Relaxed structures: CsLiGeF6

In CsLiGeF6, every Li atom was replaced by Na, Cu or Ag. Each began in the structure of CsLiGeF6, and the atoms and the lattice relaxed within its symmetry.

CsLiGeF6 (P312), relaxed in PBEsol (VASP):
{"group": "P312", "cell": {"a": 5.202, "c": 6.41}, "sites": [["Cs", "1a", 0, 0, 0], ["F", "6l", 0.396, 0.0328, 0.6631], ["Ge", "1f", "2/3", "1/3", 0.5], ["Li", "1d", "1/3", "2/3", 0.5]]}

CsLiGeF6 (P312), relaxed in PBEsol+D3(BJ) (Quantum ESPRESSO):
{"group": "P312", "cell": {"a": 5.151, "c": 6.369}, "sites": [["Cs", "1a", 0, 0, 0], ["F", "6l", 0.394, 0.0308, 0.664], ["Ge", "1f", "2/3", "1/3", 0.5], ["Li", "1d", "1/3", "2/3", 0.5]]}

CsLiGeF6 (P312), relaxed in r2SCAN (VASP):
{"group": "P312", "cell": {"a": 5.139, "c": 6.513}, "sites": [["Cs", "1a", 0, 0, 0], ["F", "6l", 0.3934, 0.0309, 0.6597], ["Ge", "1f", "2/3", "1/3", 0.5], ["Li", "1d", "1/3", "2/3", 0.5]]}

CsLiGeF6 (P312), relaxed in PBE0 (VASP):
{"group": "P312", "cell": {"a": 5.222, "c": 6.497}, "sites": [["Cs", "1a", 0, 0, 0], ["F", "6l", 0.3985, 0.0361, 0.6596], ["Ge", "1f", "2/3", "1/3", 0.5], ["Li", "1d", "1/3", "2/3", 0.5]]}

CsLiGeF6 (P312), relaxed in PBEsol+D3 (SIESTA):
{"group": "P312", "cell": {"a": 5.126, "c": 6.352}, "sites": [["Cs", "1a", 0, 0, 0], ["F", "6l", 0.3934, 0.026, 0.6665], ["Ge", "1f", "2/3", "1/3", 0.5], ["Li", "1d", "1/3", "2/3", 0.5]]}

CsNaGeF6 (P312), relaxed in PBEsol+D3(BJ) (Quantum ESPRESSO):
{"group": "P312", "cell": {"a": 5.64, "c": 6.016}, "sites": [["Cs", "1a", 0, 0, 0], ["F", "6l", 0.4104, 0.0627, 0.6737], ["Ge", "1f", "2/3", "1/3", 0.5], ["Na", "1d", "1/3", "2/3", 0.5]]}

CsNaGeF6 (P312), relaxed in r2SCAN (VASP):
{"group": "P312", "cell": {"a": 5.608, "c": 6.2}, "sites": [["Cs", "1a", 0, 0, 0], ["F", "6l", 0.4099, 0.0614, 0.6681], ["Ge", "1f", "2/3", "1/3", 0.5], ["Na", "1d", "1/3", "2/3", 0.5]]}

CsNaGeF6 (P312), relaxed in PBE0 (VASP):
{"group": "P312", "cell": {"a": 5.686, "c": 6.195}, "sites": [["Cs", "1a", 0, 0, 0], ["F", "6l", 0.4136, 0.0659, 0.6676], ["Ge", "1f", "2/3", "1/3", 0.5], ["Na", "1d", "1/3", "2/3", 0.5]]}

CsNaGeF6 (P312), relaxed in HSE06 (VASP):
{"group": "P312", "cell": {"a": 5.689, "c": 6.212}, "sites": [["Cs", "1a", 0, 0, 0], ["F", "6l", 0.4137, 0.0661, 0.6671], ["Ge", "1f", "2/3", "1/3", 0.5], ["Na", "1d", "1/3", "2/3", 0.5]]}

CsCuGeF6 (P312), unstable to distortion according to a learned potential, relaxed in PBEsol+D3(BJ) (Quantum ESPRESSO):
{"group": "P312", "cell": {"a": 5.489, "c": 6.135}, "sites": [["Cs", "1a", 0, 0, 0], ["Cu", "1d", "1/3", "2/3", 0.5], ["F", "6l", 0.4047, 0.0531, 0.6706], ["Ge", "1f", "2/3", "1/3", 0.5]]}

CsCuGeF6 (P312), unstable to distortion according to a learned potential, relaxed in r2SCAN (VASP):
{"group": "P312", "cell": {"a": 5.527, "c": 6.267}, "sites": [["Cs", "1a", 0, 0, 0], ["Cu", "1d", "1/3", "2/3", 0.5], ["F", "6l", 0.4064, 0.0564, 0.6662], ["Ge", "1f", "2/3", "1/3", 0.5]]}

CsCuGeF6 (P312), unstable to distortion according to a learned potential, relaxed in PBE0 (VASP):
{"group": "P312", "cell": {"a": 5.611, "c": 6.241}, "sites": [["Cs", "1a", 0, 0, 0], ["Cu", "1d", "1/3", "2/3", 0.5], ["F", "6l", 0.4111, 0.0616, 0.6664], ["Ge", "1f", "2/3", "1/3", 0.5]]}

CsCuGeF6 (P312), unstable to distortion according to a learned potential, relaxed in HSE06 (VASP):
{"group": "P312", "cell": {"a": 5.613, "c": 6.248}, "sites": [["Cs", "1a", 0, 0, 0], ["Cu", "1d", "1/3", "2/3", 0.5], ["F", "6l", 0.4111, 0.0619, 0.6662], ["Ge", "1f", "2/3", "1/3", 0.5]]}

CsAgGeF6 (P312), relaxed in PBEsol+D3(BJ) (Quantum ESPRESSO):
{"group": "P312", "cell": {"a": 5.854, "c": 5.804}, "sites": [["Ag", "1d", "1/3", "2/3", 0.5], ["Cs", "1a", 0, 0, 0], ["F", "6l", 0.4169, 0.0756, 0.6806], ["Ge", "1f", "2/3", "1/3", 0.5]]}

CsAgGeF6 (P312), relaxed in r2SCAN (VASP):
{"group": "P312", "cell": {"a": 5.9, "c": 5.953}, "sites": [["Ag", "1d", "1/3", "2/3", 0.5], ["Cs", "1a", 0, 0, 0], ["F", "6l", 0.419, 0.0783, 0.6754], ["Ge", "1f", "2/3", "1/3", 0.5]]}

CsAgGeF6 (P312), relaxed in PBE0 (VASP):
{"group": "P312", "cell": {"a": 5.966, "c": 5.995}, "sites": [["Ag", "1d", "1/3", "2/3", 0.5], ["Cs", "1a", 0, 0, 0], ["F", "6l", 0.4219, 0.0816, 0.6733], ["Ge", "1f", "2/3", "1/3", 0.5]]}

CsAgGeF6 (P312), relaxed in HSE06 (VASP):
{"group": "P312", "cell": {"a": 5.969, "c": 5.989}, "sites": [["Ag", "1d", "1/3", "2/3", 0.5], ["Cs", "1a", 0, 0, 0], ["F", "6l", 0.4221, 0.0818, 0.6735], ["Ge", "1f", "2/3", "1/3", 0.5]]}

CsAgGeF6 (P312), relaxed in PBEsol+D3 (SIESTA):
{"group": "P312", "cell": {"a": 5.858, "c": 5.656}, "sites": [["Ag", "1d", "1/3", "2/3", 0.5], ["Cs", "1a", 0, 0, 0], ["F", "6l", 0.4173, 0.0731, 0.6871], ["Ge", "1f", "2/3", "1/3", 0.5]]}
